Relaxed structures: VSe2

In VSe2, one V atom in 9 was replaced by Mo, Ag or Cd. All runs used one cell of 27 atoms, in which the atoms and the lattice relaxed.

Mo substituting for V in VSe2 (P-3m1), 1 in 9, spin-polarized, relaxed in rVV10:
{"group": "C2/m", "cell": {"a": 13.568, "b": 10.111, "c": 8.577, "beta": 110.22}, "sites": [["Mo", "2d", 0, 0.5, 0.5], ["Se", "4i", 0.0146, 0.5, 0.8126], ["Se", "4i", 0.1348, 0, 0.5166], ["Se", "4i", 0.2024, 0, 0.128], ["Se", "8j", 0.0156, 0.1695, 0.8039], ["Se", "8j", 0.1494, 0.3332, 0.5171], ["Se", "8j", 0.2049, 0.3331, 0.1244], ["V", "4h", 0, 0.1894, 0.5], ["V", "4i", 0.1454, 0, 0.7957], ["V", "8j", 0.1459, 0.3388, 0.7965]]}

Ag substituting for V in VSe2 (P-3m1), 1 in 9, spin-polarized, relaxed in rVV10 (doubtful):
27
Lattice="-5.2095 -3.008 5.9953 0.0002 6.0156 5.9953 -5.2092 3.0076 -5.9953" pbc="T T T"
Se -5.225 1.089 -1.662
Se -6.89 3.973 -1.662
Se -3.56 3.974 -1.662
Se -8.52 1.109 -1.49
Se -1.929 1.109 -1.488
Se -5.225 6.818 -1.49
V -6.747 0.235 0.048
V -3.705 0.235 0.049
V -5.225 3.012 0.02
V -8.391 3.083 0.048
V -2.06 3.084 0.049
V -6.87 5.719 0.048
V -3.58 5.719 0.048
Se -6.92 2.034 1.693
Se -3.531 2.034 1.693
Se -5.225 4.969 1.693
Se -5.226 0.942 4.581
Se -7.017 4.047 4.584
Se -3.432 4.048 4.581
V -5.221 3.01 5.841
Se -5.225 -0.781 7.394
Se -8.507 4.907 7.395
Se -1.94 4.909 7.394
Se -6.943 2.02 7.569
Se -3.507 2.021 7.57
Se -5.224 4.996 7.569
Ag -5.223 3.011 11.968

Cd substituting for V in VSe2 (P-3m1), 1 in 9, spin-polarized, relaxed in rVV10:
27
Lattice="-5.2365 -3.0233 6.0002 -0.0002 6.0451 5.9992 -5.2351 3.0227 -5.9992" pbc="T T T"
Cd -5.248 3.017 -5.818
Se -5.244 1.087 -1.687
Se -6.918 3.986 -1.687
Se -3.567 3.988 -1.686
Se -8.567 1.101 -1.496
Se -1.923 1.103 -1.505
Se -5.244 6.854 -1.505
V -6.78 0.25 0.011
V -3.701 0.25 0.008
V -5.243 3.02 -0.012
V -8.411 3.074 0.011
V -2.072 3.071 0.009
V -6.872 5.741 0.008
V -3.613 5.741 0.009
Se -6.938 2.041 1.665
Se -3.544 2.041 1.663
Se -5.242 4.981 1.663
Se -5.242 0.925 4.559
Se -7.057 4.068 4.559
Se -3.43 4.067 4.562
V -5.248 3.017 5.779
Se -5.243 -0.674 7.464
Se -6.971 2.023 7.508
Se -3.516 2.021 7.508
Se -8.443 4.867 7.464
Se -2.05 4.864 7.468
Se -5.245 5.016 7.508
